Relaxed structures: AlGa5As6

One point defect at a time was put into AlGa5As6: Al-on-As antisite (site 2 of 4); F interstitial. The perfect cell has 36 atoms. Its lattice was held, and the atoms relaxed.

A neutral Al-on-As antisite (site 2 of 4) in AlGa5As6 (Cm), 36-atom cell, spin-polarized, relaxed in PBE (GPAW):
36
Lattice="-0.0006 -2.8805 8.6434 8.6434 2.8805 -0.0006 -0.0001 11.5224 0.0001" pbc="T T T"
Ga 0.015 0.013 0.018
Ga 5.766 11.474 0.022
As 1.48 1.484 1.415
As 4.348 4.316 1.44
As 1.408 7.2 1.426
As 7.199 7.197 1.438
As 4.287 10.053 1.429
Al 7.195 12.993 1.402
Ga 2.881 0.017 2.859
Ga 0.013 2.883 2.864
Ga 5.769 2.871 2.941
Ga 2.884 5.76 2.874
Ga 5.751 8.639 2.864
Al 0.024 8.569 2.962
As 4.297 1.439 4.349
As 1.439 4.328 4.318
As 7.202 4.361 4.327
As 4.328 7.195 4.311
As 1.429 10.101 4.306
As 7.182 10.062 4.343
Ga 2.895 8.649 5.742
Ga 5.76 0.01 5.783
Ga 2.86 2.887 5.778
Ga 8.638 2.913 5.751
Ga 0 5.749 5.786
Al 5.747 5.76 5.758
As 1.449 1.43 7.22
As 7.228 1.457 7.186
As 4.321 4.325 7.197
As 1.449 7.229 7.176
As 7.187 7.17 7.188
As 4.328 10.074 7.218
Al 2.917 0.018 8.642
Ga 5.775 2.877 8.631
Ga 8.623 5.742 8.633
Ga 2.85 5.755 8.623

A neutral F interstitial in AlGa5As6 (Cm), 36-atom cell, relaxed in PBE (GPAW):
37
Lattice="-0.0006 -2.8805 8.6434 8.6434 2.8805 -0.0006 -0.0001 11.5224 0.0001" pbc="T T T"
Al 2.844 2.914 0.037
Ga 5.705 5.793 0.028
Ga 8.58 8.645 0.021
Ga 5.683 11.543 0.028
Ga 8.587 2.887 0.072
Ga 2.8 8.636 0.081
As 1.409 1.497 1.471
As 4.271 4.352 1.475
As 1.4 7.103 1.481
As 7.138 7.23 1.482
As 4.285 10.097 1.487
As 7.036 13.016 1.468
F 1.259 9.976 1.622
Al 0.203 8.928 2.678
Ga 2.809 0.006 2.937
Ga 5.685 2.932 2.94
Ga 2.859 5.764 2.945
Ga 8.619 5.809 2.905
Ga 5.776 8.736 2.946
As 7.285 10.251 4.238
As 4.272 1.472 4.37
As 1.399 4.35 4.386
As 7.168 4.37 4.356
As 4.302 7.255 4.359
As 1.412 10.135 4.489
Ga 8.577 8.736 5.748
Ga 5.771 0.023 5.753
Ga 2.852 2.912 5.819
Ga 8.583 2.932 5.839
Al 5.732 5.807 5.792
Ga 2.853 8.662 5.841
As 4.291 4.379 7.233
As 1.394 7.217 7.239
As 7.165 7.255 7.221
As 4.294 10.136 7.23
As 1.406 1.472 7.253
As 7.154 1.472 7.252
